Relaxed structures: MgAg

In MgAg, every Mg atom was replaced by Sc or Cd. Each began in the structure of MgAg, and the atoms and the lattice relaxed within its symmetry.

MgAg (Pm-3m), relaxed in optB88-vdW (Quantum ESPRESSO):
{"group": "Pm-3m", "cell": {"a": 3.316}, "sites": [["Ag", "1a", 0, 0, 0], ["Mg", "1b", 0.5, 0.5, 0.5]]}

MgAg (Pm-3m), relaxed in LDA (CP2K):
{"group": "Pm-3m", "cell": {"a": 3.26}, "sites": [["Ag", "1a", 0, 0, 0], ["Mg", "1b", 0.5, 0.5, 0.5]]}

CdAg (Pm-3m), relaxed in optB88-vdW (Quantum ESPRESSO):
{"group": "Pm-3m", "cell": {"a": 3.369}, "sites": [["Ag", "1a", 0, 0, 0], ["Cd", "1b", 0.5, 0.5, 0.5]]}

CdAg (Pm-3m), held on the lattice of MgAg, relaxed in optB88-vdW (Quantum ESPRESSO):
{"group": "Pm-3m", "cell": {"a": 3.316}, "sites": [["Ag", "1a", 0, 0, 0], ["Cd", "1b", 0.5, 0.5, 0.5]]}

CdAg (Pm-3m), held on the lattice of MgAg, relaxed in LDA (CP2K):
{"group": "Pm-3m", "cell": {"a": 3.26}, "sites": [["Ag", "1a", 0, 0, 0], ["Cd", "1b", 0.5, 0.5, 0.5]]}
